Relaxed structures: Pt2Pd5Al

One point defect at a time was put into Pt2Pd5Al: Al vacancy; Pd vacancy (site 3 of 3); Pt vacancy. The perfect cell has 32 atoms. Its lattice was held, and the atoms relaxed.

A neutral Al vacancy in Pt2Pd5Al (Pbam), 32-atom cell, relaxed in r2SCAN:
{"group": "C2/m", "cell": {"a": 10.975, "b": 7.85, "c": 10.97, "beta": 90.0}, "sites": [["Al", "2d", 0, 0.5, 0.5], ["Al", "4i", 0.2498, 0.5, 0], ["Pd", "2a", 0, 0, 0], ["Pd", "2b", 0, 0.5, 0], ["Pd", "4i", 0.0051, 0.5, 0.7438], ["Pd", "4i", 0.007, 0, 0.7418], ["Pd", "4i", 0.2433, 0, 0.2466], ["Pd", "4i", 0.2446, 0.5, 0.2454], ["Pd", "4i", 0.2486, 0, 0.5016], ["Pd", "8j", 0.1168, 0.249, 0.38], ["Pd", "8j", 0.13, 0.2503, 0.8774], ["Pt", "8j", 0.1228, 0.2488, 0.1241], ["Pt", "8j", 0.1299, 0.2514, 0.6239]]}

A neutral Al vacancy in Pt2Pd5Al (Pbam), 32-atom cell, relaxed in PBEsol:
{"group": "C2/m", "cell": {"a": 10.9, "b": 7.797, "c": 10.91, "beta": 90.0}, "sites": [["Al", "2d", 0, 0.5, 0.5], ["Al", "4i", 0.2498, 0.5, 0], ["Pd", "2a", 0, 0, 0], ["Pd", "2b", 0, 0.5, 0], ["Pd", "4i", 0.0045, 0.5, 0.7443], ["Pd", "4i", 0.0061, 0, 0.7423], ["Pd", "4i", 0.2442, 0, 0.2474], ["Pd", "4i", 0.245, 0.5, 0.2464], ["Pd", "4i", 0.2485, 0, 0.5014], ["Pd", "8j", 0.1174, 0.2485, 0.3801], ["Pd", "8j", 0.1298, 0.2501, 0.8774], ["Pt", "8j", 0.1225, 0.2489, 0.1251], ["Pt", "8j", 0.1295, 0.2506, 0.6244]]}

A neutral Pd vacancy (site 3 of 3) in Pt2Pd5Al (Pbam), 32-atom cell, relaxed in r2SCAN:
31
Lattice="-5.4876 0 -3.9252 5.4876 0 -3.9252 0 -10.97 0" pbc="T T T"
Pd -0.05 -2.78 -7.809
Pd 0.052 -0.051 -7.805
Pt 1.481 -9.766 -5.888
Pd -1.309 -9.611 -5.888
Pd 1.407 -6.878 -5.888
Pt -1.311 -6.797 -5.888
Pt 1.284 -4.163 -5.888
Pd -1.44 -4.089 -5.888
Pt -1.448 -1.335 -5.888
Pd -0.05 -2.78 -3.967
Pd 2.654 -2.615 -4.003
Pd 0.052 -0.051 -3.971
Al -2.721 -10.967 -3.919
Al 2.767 -10.967 -3.932
Pd -2.705 -8.299 -3.92
Pd 2.782 -8.299 -3.93
Pd -5.441 -8.19 -3.916
Pd 0.046 -8.19 -3.934
Pd -2.761 -5.466 -3.921
Al -0.018 -5.483 -3.932
Pd 2.727 -5.466 -3.93
Al 5.469 -5.483 -3.919
Pd -2.834 -2.615 -3.847
Pt 1.45 -9.678 -1.963
Pd -1.305 -9.591 -1.963
Pd 1.401 -6.857 -1.963
Pt -1.304 -6.79 -1.963
Pd -1.418 -4.075 -1.963
Pt 1.289 -4.145 -1.963
Pd 1.326 -1.4 -1.963
Pt -1.46 -1.284 -1.963

A neutral Pd vacancy (site 3 of 3) in Pt2Pd5Al (Pbam), 32-atom cell, relaxed in PBEsol:
31
Lattice="-5.4498 0 -3.8983 5.4498 0 -3.8983 0 -10.9098 0" pbc="T T T"
Pd -0.02 -2.752 -7.76
Pd 0.042 -0.042 -7.758
Pt 1.428 -9.673 -5.847
Pd -1.333 -9.572 -5.847
Pt -1.33 -6.783 -5.847
Pd 1.373 -6.823 -5.847
Pd -1.391 -4.082 -5.847
Pt 1.313 -4.112 -5.847
Pt -1.399 -1.348 -5.847
Pd 2.67 -2.621 -3.963
Pd -5.428 -8.152 -3.891
Pd -2.71 -8.244 -3.895
Pd 0.022 -8.152 -3.906
Pd 2.74 -8.244 -3.902
Al -0.013 -5.451 -3.904
Al 5.437 -5.451 -3.893
Pd -2.737 -5.439 -3.896
Pd 2.713 -5.439 -3.901
Pd -0.02 -2.752 -3.935
Al -2.718 -0.006 -3.878
Pd 0.042 -0.042 -3.937
Al 2.732 -0.006 -3.919
Pd -2.78 -2.621 -3.834
Pd -1.333 -9.553 -1.949
Pt 1.407 -9.599 -1.949
Pt -1.325 -6.776 -1.949
Pd 1.368 -6.808 -1.949
Pd -1.379 -4.068 -1.949
Pt 1.317 -4.099 -1.949
Pd 1.35 -1.37 -1.949
Pt -1.415 -1.306 -1.949

A neutral Pt vacancy in Pt2Pd5Al (Pbam), 32-atom cell, relaxed in r2SCAN:
31
Lattice="-5.4876 0 -3.9252 5.4876 0 -3.9252 0 -10.97 0" pbc="T T T"
Pd -1.427 -9.64 -5.888
Pt 1.37 -9.63 -5.888
Pt -1.414 -6.841 -5.888
Pd 1.277 -6.657 -5.888
Pd -1.24 -4.181 -5.888
Pt -1.334 -1.379 -5.888
Pd 1.425 -1.392 -5.888
Pd -0.04 -8.159 -3.95
Pd 0.093 -2.862 -3.97
Pd -2.799 -8.258 -3.908
Pd 2.689 -8.258 -3.942
Pd 5.447 -8.159 -3.9
Al -0.046 -5.499 -3.878
Pd -2.776 -5.442 -3.91
Pd 2.712 -5.442 -3.94
Pd -5.395 -2.862 -3.88
Pd -2.678 -2.708 -3.923
Pd 2.809 -2.708 -3.927
Pd -5.474 -0.021 -3.92
Al -2.732 -0.007 -3.904
Pd 0.013 -0.021 -3.93
Al 2.756 -0.007 -3.946
Pd -1.401 -9.61 -1.963
Pt 1.357 -9.624 -1.963
Pt -1.419 -6.807 -1.963
Pd 1.311 -6.828 -1.963
Pd -1.344 -4.101 -1.963
Pt 1.397 -4.129 -1.963
Pd 1.426 -1.363 -1.963
Pt -1.364 -1.345 -1.963
Al -0.046 -5.499 -0.047

A neutral Pt vacancy in Pt2Pd5Al (Pbam), 32-atom cell, relaxed in PBEsol:
31
Lattice="-5.4498 0 -3.8983 5.4498 0 -3.8983 0 -10.9098 0" pbc="T T T"
Pd -1.413 -9.585 -5.847
Pt 1.353 -9.563 -5.847
Pt -1.398 -6.806 -5.847
Pd 1.285 -6.653 -5.847
Pd -1.251 -4.148 -5.847
Pt -1.326 -1.379 -5.847
Pd 1.412 -1.38 -5.847
Pd -2.774 -8.207 -3.887
Pd 2.675 -8.207 -3.91
Pd -0.038 -8.121 -3.918
Pd 5.412 -8.121 -3.879
Al -0.028 -5.459 -3.869
Pd -2.753 -5.417 -3.882
Pd 2.697 -5.417 -3.915
Pd -5.37 -2.83 -3.856
Pd 0.08 -2.83 -3.941
Pd -2.671 -2.703 -3.89
Pd 2.779 -2.703 -3.907
Pd -5.438 -0.019 -3.894
Al -2.714 -0.008 -3.88
Pd 0.012 -0.019 -3.903
Al 2.736 -0.008 -3.917
Pd -1.395 -9.559 -1.949
Pt 1.343 -9.561 -1.949
Pt -1.407 -6.781 -1.949
Pd 1.307 -6.785 -1.949
Pd -1.335 -4.087 -1.949
Pt 1.389 -4.096 -1.949
Pt -1.35 -1.35 -1.949
Pd 1.413 -1.356 -1.949
Al -0.028 -5.459 -0.029
